Relaxed structures: Sr2ZrHfO6

Hydrostatic pressure was applied to Sr2ZrHfO6. The atoms and the lattice relaxed at each pressure.

Sr2ZrHfO6 (Amm2), unstable to distortion according to a learned potential, relaxed in AM05 (SIESTA):
{"group": "Amm2", "cell": {"a": 8.228, "b": 5.815, "c": 5.852}, "sites": [["Hf", "2a", 0, 0, 0.5026], ["O", "4c", 0.2486, 0, 0.4819], ["O", "4d", 0, 0.2445, 0.2395], ["O", "4e", 0.5, 0.2404, 0.2329], ["Sr", "4c", 0.2487, 0, 0.0238], ["Zr", "2b", 0.5, 0, 0.5011]]}

Sr2ZrHfO6 (Amm2), at 2 GPa, relaxed in PBE (VASP):
{"group": "Amm2", "cell": {"a": 8.275, "b": 5.849, "c": 5.872}, "sites": [["Hf", "2a", 0, 0, 0.501], ["O", "4c", 0.2484, 0, 0.4841], ["O", "4d", 0, 0.2459, 0.2407], ["O", "4e", 0.5, 0.2424, 0.2349], ["Sr", "4c", 0.2485, 0, 0.0198], ["Zr", "2b", 0.5, 0, 0.5]]}

Sr2ZrHfO6 (Amm2), at 2 GPa, relaxed in AM05 (SIESTA):
{"group": "Amm2", "cell": {"a": 8.197, "b": 5.795, "c": 5.823}, "sites": [["Hf", "2a", 0, 0, 0.5022], ["O", "4c", 0.2486, 0, 0.4832], ["O", "4d", 0, 0.245, 0.2406], ["O", "4e", 0.5, 0.2409, 0.2341], ["Sr", "4c", 0.2488, 0, 0.0204], ["Zr", "2b", 0.5, 0, 0.501]]}

Sr2ZrHfO6 (Amm2), at 4 GPa, relaxed in PBE (VASP):
{"group": "Amm2", "cell": {"a": 8.244, "b": 5.828, "c": 5.844}, "sites": [["Hf", "2a", 0, 0, 0.5007], ["O", "4c", 0.2485, 0, 0.4856], ["O", "4d", 0, 0.2465, 0.242], ["O", "4e", 0.5, 0.2429, 0.236], ["Sr", "4c", 0.2486, 0, 0.0162], ["Zr", "2b", 0.5, 0, 0.4996]]}

Sr2ZrHfO6 (Amm2), at 4 GPa, relaxed in AM05 (SIESTA):
{"group": "Amm2", "cell": {"a": 8.169, "b": 5.775, "c": 5.795}, "sites": [["Hf", "2a", 0, 0, 0.5019], ["O", "4c", 0.2487, 0, 0.4845], ["O", "4d", 0, 0.2457, 0.2419], ["O", "4e", 0.5, 0.2413, 0.2351], ["Sr", "4c", 0.2489, 0, 0.0171], ["Zr", "2b", 0.5, 0, 0.5008]]}

Sr2ZrHfO6 (Amm2), at 6 GPa, relaxed in PBE (VASP):
{"group": "Amm2", "cell": {"a": 8.214, "b": 5.807, "c": 5.818}, "sites": [["Hf", "2a", 0, 0, 0.5004], ["O", "4c", 0.2485, 0, 0.4869], ["O", "4d", 0, 0.247, 0.2431], ["O", "4e", 0.5, 0.2432, 0.2368], ["Sr", "4c", 0.2487, 0, 0.0132], ["Zr", "2b", 0.5, 0, 0.4992]]}

Sr2ZrHfO6 (Amm2), at 6 GPa, relaxed in AM05 (SIESTA):
{"group": "Amm2", "cell": {"a": 8.141, "b": 5.756, "c": 5.771}, "sites": [["Hf", "2a", 0, 0, 0.502], ["O", "4c", 0.2487, 0, 0.4854], ["O", "4d", 0, 0.246, 0.2428], ["O", "4e", 0.5, 0.2414, 0.2354], ["Sr", "4c", 0.249, 0, 0.015], ["Zr", "2b", 0.5, 0, 0.5005]]}
